Crystal record: NbMo3As4 (P-6m2)

This crystal was modelled from NbMo3P4 (P-6m2; itself made from MoP by substitution) by replacing P by As.

We optimised the atoms and lattice with plane-wave PBEsol in VASP, keeping the symmetry. For comparison we relaxed it with the machine-learned potential MACE-MPA-0.

Computing times, on virtual CPUs of a shared server
Method | k-points | One run
PBEsol (VASP) | 13×13×3 | not given
r2SCAN (GPAW) | 13×13×3 | 2.7 min on 4 CPUs
MACE-MPA-0 | n/a | under 1 s on 1 CPU
One run is the wall time to compute the 8-atom cell from scratch, at fixed geometry with those k-points, plus any analysis of its bands, orbitals and charges, which differs between methods.

The density of states is a broadened average over interpolated bands, and can be 20% or more from the value at the Fermi level itself.

Formation energy (eV/atom): PBEsol gives −0.393, MACE-MPA-0 gives −0.320
Volume per atom (Å³): PBEsol gives 16.16, MACE-MPA-0 gives 16.47
Bulk modulus (GPa): MACE-MPA-0 gives 147
Density of states at E_F (states/eV per atom): PBEsol gives 0.52

It has no band gap in PBEsol, and the states at the Fermi level are mainly Mo d and Nb d.

At 0 K, MACE-MPA-0 finds no imaginary vibration in a supercell of 32 atoms.

The crystal is hexagonal (P-6m2). Its primitive cell in POSCAR format:
NbMo3As4
1.0
3.3321 0 0
-1.6661 2.8857 0
0 0 13.4432
As Nb Mo
4 1 3
Direct
0.3333 0.6667 0.8769
0.3333 0.6667 0.1231
0.3333 0.6667 0.3698
0.3333 0.6667 0.6302
0 0 0.5
0 0 0.7539
0 0 0
0 0 0.2461